Relaxed structures: WReSeS3

A uniaxial stress strained a sheet of WReSeS3 along a shortest lattice vector. Positive strain is tensile. The atoms and the rest of the lattice relaxed, so that the only stress is the imposed one.

A sheet of WReSeS3, -2% uniaxial strain along a shortest lattice vector, relaxed in r2SCAN (VASP):
6
Lattice="0 -5.6527 0 3.1188 0 0 0 0 16.3514" pbc="T T F"
S 1.559 -0.94 6.507
S 0 -3.782 6.701
Re 1.559 -2.666 8.144
W 0 -0.135 8.139
Se 0 -3.789 9.796
S 1.559 -0.936 9.768

A sheet of WReSeS3, -2% uniaxial strain along a shortest lattice vector, relaxed in PBEsol (GPAW):
6
Lattice="0 -5.5483 0 3.054 0 0 0 0 16.3514" pbc="T T F"
S 1.527 -0.925 6.48
S 0 -3.712 6.678
Re 1.527 -2.615 8.139
W 0 -0.128 8.138
Se 0 -3.721 9.823
S 1.527 -0.921 9.796

A sheet of WReSeS3, -1% uniaxial strain along a shortest lattice vector, relaxed in r2SCAN (VASP):
6
Lattice="0 -5.6391 0 3.1506 0 0 0 0 16.3514" pbc="T T F"
S 1.575 -0.935 6.517
S 0 -3.771 6.703
Re 1.575 -2.668 8.144
W 0 -0.133 8.14
Se 0 -3.778 9.793
S 1.575 -0.933 9.758

A sheet of WReSeS3, -1% uniaxial strain along a shortest lattice vector, relaxed in PBEsol (GPAW):
6
Lattice="0 -5.5361 0 3.0852 0 0 0 0 16.3514" pbc="T T F"
S 1.543 -0.921 6.489
S 0 -3.702 6.68
Re 1.543 -2.616 8.139
W 0 -0.128 8.139
Se 0 -3.712 9.821
S 1.543 -0.917 9.787

A sheet of WReSeS3, +1% uniaxial strain along a shortest lattice vector, relaxed in r2SCAN (VASP):
6
Lattice="0 -5.6128 0 3.2143 0 0 0 0 16.3514" pbc="T T F"
S 1.607 -0.927 6.541
S 0 -3.748 6.707
Re 1.607 -2.678 8.144
W 0 -0.124 8.141
S 1.607 -0.927 9.733
Se 0 -3.756 9.788

A sheet of WReSeS3, +1% uniaxial strain along a shortest lattice vector, relaxed in PBEsol (GPAW):
6
Lattice="0 -5.5127 0 3.1475 0 0 0 0 16.3514" pbc="T T F"
S 1.574 -0.912 6.507
S 0 -3.682 6.686
Re 1.574 -2.619 8.14
W 0 -0.127 8.139
Se 0 -3.694 9.814
S 1.574 -0.91 9.769

A sheet of WReSeS3, +2% uniaxial strain along a shortest lattice vector, relaxed in r2SCAN (VASP):
6
Lattice="0 -5.5992 0 3.2461 0 0 0 0 16.3514" pbc="T T F"
S 1.623 -0.924 6.557
S 0 -3.734 6.71
Re 1.623 -2.688 8.144
W 0 -0.116 8.142
S 1.623 -0.926 9.718
Se 0 -3.743 9.784

A sheet of WReSeS3, +2% uniaxial strain along a shortest lattice vector, relaxed in PBEsol (GPAW):
6
Lattice="0 -5.5009 0 3.1787 0 0 0 0 16.3514" pbc="T T F"
S 1.589 -0.907 6.517
S 0 -3.672 6.69
Re 1.589 -2.622 8.14
W 0 -0.126 8.14
Se 0 -3.685 9.81
S 1.589 -0.907 9.759

A sheet of WReSeS3, +2% uniaxial strain along a shortest lattice vector, other dimensions held, relaxed in r2SCAN (VASP):
6
Lattice="0 -5.6255 0 3.2461 0 0 0 0 16.3514" pbc="T T F"
S 1.623 -0.93 6.56
S 0 -3.752 6.714
Re 1.623 -2.698 8.145
W 0 -0.116 8.142
S 1.623 -0.932 9.714
Se 0 -3.76 9.78

A sheet of WReSeS3, +2% uniaxial strain along a shortest lattice vector, other dimensions held, relaxed in PBEsol (GPAW):
6
Lattice="0 -5.5241 0 3.1787 0 0 0 0 16.3514" pbc="T T F"
S 1.589 -0.912 6.519
S 0 -3.688 6.695
Re 1.589 -2.63 8.14
W 0 -0.127 8.14
Se 0 -3.701 9.804
S 1.589 -0.911 9.756
